Trigonal TaRuN2 from first principles

TaRuN2 was derived from TaMoN2 (Cm; itself made from MoN by substitution) by replacing Mo by Ru.

PBE: plane-wave DFT, gave the structure
r2SCAN+D3(BJ)-ATM+SOC: meta-GGA DFT, at the PBE geometry
PET-OMat-S: machine-learned potential, relaxed for itself

Computing times, on virtual CPUs of a shared Intel Xeon (Granite Rapids) server
Method | k-points | One run
PBE | 7×7×6 | 1.8 min on 1 CPU
r2SCAN+D3(BJ)-ATM+SOC | 7×7×6 | 8.9 min on 2 CPUs
PET-OMat-S | n/a | under 1 s on 1 CPU
One run is the wall time to compute the 16-atom cell from scratch, at fixed geometry with those k-points, plus any analysis of its bands, orbitals and charges, which differs between methods.

The density of states is a broadened average over interpolated bands, and can be 20% or more from the value at the Fermi level itself.

The crystal is trigonal (P-3m1). Its primitive cell in POSCAR format:
TaRuN2
1.0
5.0707 -2.9276 0
0 5.8551 0
0 0 5.6175
N Ru Ta
8 4 4
Direct
0.8331 0.1663 0.2545
0.1669 0.3331 0.7637
0.6667 0.8333 0.746
0.3333 0.1667 0.2723
0.8331 0.6669 0.2545
0.1669 0.8337 0.7637
0.6663 0.3331 0.7637
0.3337 0.6669 0.2545
0.5 0 0.0091
0 0.5 0.5091
0.5 0.5 0.0091
0 0 0.0091
0.5 0.5 0.5091
0 0.5 0.0091
0.5 0 0.5091
0 0 0.5091

At 0 K, PET-OMat-S finds it unstable, with imaginary vibration at the zone centre (down to 66i cm⁻¹).

Property | PBE | r2SCAN+D3(BJ)-ATM+SOC | PET-OMat-S
Formation energy (eV/atom) | −0.238 | n/a | −0.308
Volume per atom (Å³) | 10.42 | n/a | 10.45
Bulk modulus (GPa) | 305 | n/a | 279
Density of states within 0.4 eV of E_F (states/eV per atom) | 0.60 | 0.54 | n/a
Shear modulus (GPa) | 125 | n/a | 99
Debye temperature from elasticity (K) | 486 | n/a | 433

It has no band gap in PBE, and the states at the Fermi level are mainly Ru d and Ta d.